Pd3Pt3CoAl2 (Cm)

Pd3Pt3CoAl2 was modelled from Pd6NiAl2 (Fmmm) by replacing Ni by Co, then replacing 50% of the Pd by Pt in an ordered pattern.

We optimised the atoms and lattice with plane-wave r2SCAN in VASP, keeping the symmetry. For comparison we relaxed it with PBEsol (VASP) and the machine-learned potential PET-OMat-S.

Computing times, on virtual CPUs of a shared Intel Xeon server
Method | k-points | One run
r2SCAN (VASP) | 8×8×8 | not given
r2SCAN (GPAW) | 8×8×8 | 42 min on 8 CPUs
PBEsol (VASP) | 8×8×8 | not given
PET-OMat-S | n/a | under 1 s on 1 CPU
PBEsol+DMFT (w2dynamics) | 10×10×10 | not given
One run is the wall time to compute the 9-atom cell from scratch, at fixed geometry with those k-points, plus any analysis of its bands, orbitals and charges, which differs between methods. DMFT's k-points and times are for primitive cells, which can have fewer atoms, and one run covers its bands and all the iterations of its loop.

r2SCAN tends to overstate a metal's moments. The spins were started parallel, and another order may lie lower. A review of the runs doubts the formation energy from r2SCAN (VASP), as the run may have ended in a false, metastable or unconverged electronic or spin state.

data_Pd3Pt3CoAl2
_symmetry_space_group_name_H-M 'Cm'
_symmetry_Int_Tables_number 8
_cell_length_a 10.654
_cell_length_b 4.027
_cell_length_c 8.027
_cell_angle_alpha 90
_cell_angle_beta 131.53
_cell_angle_gamma 90
loop_
_atom_site_label
_atom_site_fract_x
_atom_site_fract_y
_atom_site_fract_z
Al1 0.6618 0 0.3225
Al2 0.338 0 0.677
Co1 0.9995 0 0.0008
Pt1 0.347 0 0.0018
Pd1 0.6565 0 0.9978
Pd2 0.9879 0 0.6671
Pd3 0.0115 0 0.3353
Pt2 0.6802 0 0.6602
Pt3 0.3175 0 0.3375

Property | Method and value
Formation energy (eV/atom) | r2SCAN gives −0.601, PBEsol gives −0.548, PET-OMat-S gives −0.558
Spin moment per atom (μB) | r2SCAN gives 0.27, PBEsol gives 0.23
Volume per atom (Å³) | r2SCAN gives 14.32, PBEsol gives 13.96, PET-OMat-S gives 14.54
Bulk modulus (GPa) | PET-OMat-S gives 176

It has no band gap in r2SCAN. Dynamical mean-field theory (PBEsol+DMFT in w2dynamics; U = 7.3 eV and J = 0.88 eV on Co d; U = 5.1 eV and J = 0.7 eV on Pd d) describes the paramagnet at 600 K. Such results depend on U and J. The paramagnet is a metal whose quasiparticles are damped, so its mass enhancement is rough. It has a mass enhancement of 1.3 and unscreened d moments of up to 1.9 μB.

At 0 K, PET-OMat-S finds no imaginary vibration in a supercell of 72 atoms. Its r2SCAN energy of mixing from Pd6CoAl2 and Pt6CoAl2 in the Fmmm structure is −9 meV/atom.